Computed properties of NaRb2TlCl6 (R-3)

NaRb2TlCl6 was derived from CsRb2TlCl6 (R3) by replacing Cs by Na.

How was it computed?
r2SCAN: meta-GGA DFT (our DFT code), gave the structure
G0W0@r2SCAN: many-body GW (VASP), at the r2SCAN geometry
PBEsol: plane-wave DFT (our DFT code), relaxed for itself

Computing times, on virtual CPUs of a shared AMD EPYC server
Method | k-points | One run
r2SCAN (our DFT code) | 4×4×4 | 31 s on 1 CPU
PBEsol (our DFT code) | 4×4×4 | 25 s on 1 CPU
r2SCAN+SOC (our DFT code) | 4×4×4 | 27 s on 2 CPUs
HSE06 (our DFT code) | 2×2×2 | 40 s on 1 CPU
HISS (our DFT code) | 2×2×2 | 44 s on 1 CPU
G0W0@r2SCAN (VASP) | 2×2×2 | not given
evGW@r2SCAN (VASP) | 2×2×2 | not given
One run is the wall time to compute the 10-atom cell from scratch, at fixed geometry with those k-points, plus any analysis of its bands, orbitals and charges, which differs between methods. Semilocal runs correct the energies, forces and stresses of HSE06 (our DFT code) and HISS (our DFT code) for a coarse k-mesh, and a single run's time leaves them out.

The G0W0@r2SCAN gap is rough, as its basis and k-mesh aren't fully converged. Spin-orbit coupling is left out of the properties listed below, though the crystal holds Tl.

What does the calculation predict?
Property | Method and value
Band gap (eV) | r2SCAN gives 2.54, G0W0@r2SCAN gives 4.58, PBEsol gives 2.14
Formation energy (eV/atom) | r2SCAN gives −1.721, PBEsol gives −1.511
Volume per atom (Å³) | r2SCAN gives 29.29, PBEsol gives 28.87
Mean static permittivity | r2SCAN gives 9.4
Harmonic-mean electron mass (m_e) | r2SCAN gives 0.613, PBEsol gives 0.577

In r2SCAN the gap is nearly direct; the valence edge is mainly Cl p; the conduction edge is mainly Tl s and Cl p. evGW@r2SCAN tends to overestimate gaps. The self-consistent evGW@r2SCAN in the program VASP gives a band gap of 5.34 eV.

What is known of its stability?
At 0 K, r2SCAN finds a vibration that is very soft or unstable, though PBEsol in the program VASP finds no imaginary vibration at the zone centre.

Where are the atoms?
data_NaRb2TlCl6
_symmetry_space_group_name_H-M 'R-3'
_symmetry_Int_Tables_number 148
_cell_length_a 7.542
_cell_length_b 7.542
_cell_length_c 17.833
_cell_angle_alpha 90
_cell_angle_beta 90
_cell_angle_gamma 120
loop_
_atom_site_label
_atom_site_fract_x
_atom_site_fract_y
_atom_site_fract_z
Cl1 0.1022 0.3202 0.0829
Rb1 0 0 0.2492
Na1 0 0 0.5
Tl1 0 0 0